Relaxed structures: PtCuSn2

Biaxial strain was applied to PtCuSn2 in the (0001) plane. Positive strain is tensile. The atoms and the rest of the lattice relaxed, so that the only stress is the imposed one.

PtCuSn2 (P-3m1), -1% biaxial strain in the (0001) plane, relaxed in LDA (GPAW):
{"group": "P-3m1", "cell": {"a": 4.027, "c": 5.24}, "sites": [["Cu", "1b", 0, 0, 0.5], ["Pt", "1a", 0, 0, 0], ["Sn", "2d", "1/3", "2/3", 0.2562]]}

PtCuSn2 (P-3m1), +1% biaxial strain in the (0001) plane, relaxed in LDA (GPAW):
{"group": "P-3m1", "cell": {"a": 4.108, "c": 5.152}, "sites": [["Cu", "1b", 0, 0, 0.5], ["Pt", "1a", 0, 0, 0], ["Sn", "2d", "1/3", "2/3", 0.2531]]}

PtCuSn2 (P-3m1), +2% biaxial strain in the (0001) plane, relaxed in LDA (GPAW):
{"group": "P-3m1", "cell": {"a": 4.149, "c": 5.112}, "sites": [["Cu", "1b", 0, 0, 0.5], ["Pt", "1a", 0, 0, 0], ["Sn", "2d", "1/3", "2/3", 0.2513]]}

PtCuSn2 (P-3m1), +2% biaxial strain in the (0001) plane, other dimensions held, relaxed in LDA (GPAW):
{"group": "P-3m1", "cell": {"a": 4.149, "c": 5.194}, "sites": [["Cu", "1b", 0, 0, 0.5], ["Pt", "1a", 0, 0, 0], ["Sn", "2d", "1/3", "2/3", 0.2506]]}
